Computed properties of Ga4PAs2Sb (I-42m)

Ga4PAs2Sb was modelled from In4PAs2Sb (I-42m; itself made from In2PAs by substitution) by replacing In by Ga.

Method
The geometry is from PBEsol (VASP, 450 eV cutoff) under symmetry constraints. Single-point runs followed with the hybrid HSE06 (VASP). Values from the machine-learned potential PET-OMAD-S follow a separate relaxation.

Computing times, on virtual CPUs of a shared server
Method | k-points | One run
PBEsol (VASP) | 6×6×6 | 2.1 min on 1 CPU
HSE06 (VASP) | 3×3×3 | 5.3 min on 4 CPUs
PET-OMAD-S | n/a | under 1 s on 1 CPU
One run is the wall time to compute the 8-atom cell from scratch, at fixed geometry with those k-points, plus any analysis of its bands, orbitals and charges, which differs between methods.

The formation energy's elemental references include orthorhombic P. The hardness isn't simulated, but is estimated as 0.151 times the shear modulus, by Teter's empirical rule. In tests on known covalent crystals, that was typically within 20% of the measured hardness, and at times 50% off. It leaves out the hardening of real samples by alloying, dopants and other defects.

Structure
The crystal is tetragonal (I-42m). Its primitive cell in fractional coordinates:
a, b, c = 6.985, 6.985, 6.985 Å; α, β, γ = 131.64°, 131.64°, 70.8°
P 0.5 0.5 0
As 0.75 0.25 0.5
As 0.25 0.75 0.5
Ga 0.8583 0.3954 0
Ga 0.1417 0.1417 0.5371
Ga 0.3954 0.8583 0
Ga 0.6046 0.6046 0.4629
Sb 0 0 0

Ga has 2 As at 2.47, 1 P at 2.37 and 1 Sb at 2.61 Å.

Stability
At 0 K, PBEsol finds no imaginary vibration at the zone centre.

Properties
Property | PBEsol | HSE06 | PET-OMAD-S
Band gap (eV) | 0.46 | 1.36 | n/a
Formation energy (eV/atom) | −0.271 | n/a | −0.272
Volume per atom (Å³) | 23.30 | n/a | 23.27
Bulk modulus (GPa) | 68 | n/a | 63
Vickers hardness estimate (GPa) | 6.3 | n/a | 5.8
Harmonic-mean electron mass (m_e) | 0.036 | n/a | n/a

In PBEsol the gap is direct; the conduction edge is mainly Ga s and As s.